Magnetic moments of Sr2CoAu2O6 (I4/mmm)

The starting structure is that of Tl2Ba2CuO6 (I4/mmm), with Cu replaced by Co, Tl replaced by Au, and Ba replaced by Sr.

VASP relaxed the atoms and the lattice in PBE+U, with PBE PAW potentials (O, Co, Sr_sv, Au), a 520 eV cutoff, Gaussian smearing of 0.05 eV, U = 3.32 eV on Co d and 6×6×1 k-points along the computed cell's own vectors. r2SCAN was run once at that geometry, with no U, from the same starting spins. The spins are collinear and spin–orbit coupling is left out, so no moment has an orbital part. An atom's moment is the part within a sphere round it, so the atoms' moments needn't add up to the cell's. In a test, such moments on V to Ni lay typically 0.2 to 0.4 μB from measured ordered moments. In a test, a search of spin orders like the one below ended with antiparallel spins for three in four known antiferromagnets, and with parallel ones for seven in eight ferromagnets.

Computing times, on virtual CPUs of a shared Intel Xeon server
Method | k-points | Work | Runs | Total CPU time
PBE+U (VASP) | 6×6×1 | 1 cell of 22 atoms, relaxed | 10 | 12 h
r2SCAN (VASP) | 6×6×1 | 1 cell of 22 atoms, fixed geometry | 1 | 45 min
A total includes any relaxation, mostly from another method's geometry, and further runs for band edges, spin states, other properties or references, whose cells and meshes can differ.

A machine-learned potential finds that the relaxed structure, once disturbed, distorts and gains about 126 meV per atom or more. In a metal, r2SCAN tends to overstate moments. The PBE+U formation energy is against the pure elements, each relaxed by the same method but with no U on Co. It includes the fitted corrections of Wang et al. (2021) that the Materials Project uses: −0.687 eV for each O and −1.638 eV for each Co. In a test on known compounds, such values lay typically 0.05 eV per atom from measured enthalpies, and over 0.18 in one case of ten. It doesn't show whether the crystal is stable against other compounds.

The crystal is tetragonal (I4/mmm). Its 22-atom cell in fractional coordinates:
a, b, c = 3.737, 3.737, 21.76 Å; α, β, γ = 90°, 90°, 90°
O 0 0 0.7931
O 0.5 0.5 0.7069
O 0.5 0.5 0.8925
O 0 0 0.6075
O 0 0.5 0
O 0.5 0 0
O 0.5 0.5 0.2931
O 0 0 0.2069
O 0 0 0.3925
O 0.5 0.5 0.1075
O 0.5 0 0.5
O 0 0.5 0.5
Co 0.5 0.5 0
Co 0 0 0.5
Sr 0 0 0.9114
Sr 0.5 0.5 0.5886
Sr 0.5 0.5 0.4114
Sr 0 0 0.0886
Au 0 0 0.7
Au 0.5 0.5 0.8
Au 0.5 0.5 0.2
Au 0 0 0.3

Spin moments in μB, in the same order of atoms:
PBE+U: −0.05 0.05 0.01 −0.01 0.10 0.10 0.05 −0.05 −0.01 0.01 −0.10 −0.10 2.39 −2.39 0.00 0.00 0.00 0.00 0.01 −0.01 −0.01 0.01
r2SCAN: −0.09 0.09 0.02 −0.02 0.17 0.17 0.09 −0.09 −0.02 0.02 −0.17 −0.17 2.35 −2.35 0.00 0.00 0.00 0.00 0.03 −0.03 −0.03 0.03

Net spin moment of the 22-atom cell: PBE+U gives 0.00 μB, r2SCAN gives 0.00 μB
Formation energy: PBE+U gives −1.547 eV/atom
Volume: PBE+U gives 13.81 Å³ per atom

In PBE+U the state given has antiparallel spins that cancel, and no gap or one of under 0.1 eV. Its spins started with sizes of 4 μB on Co. The cell was doubled to hold this order. The crystal was first relaxed from a start with parallel spins, and two other patterns of signs were then tried at that geometry. The lower lay 2 meV per atom of Co below the first state, so it was relaxed in its turn and is the one given. The first had parallel spins, with a net moment of 5.30 μB for this cell. So small a difference leaves the true order open. The relaxation kept the symmetry of the atoms and their starting spins. Any distortions of under 0.02 Å were then averaged out.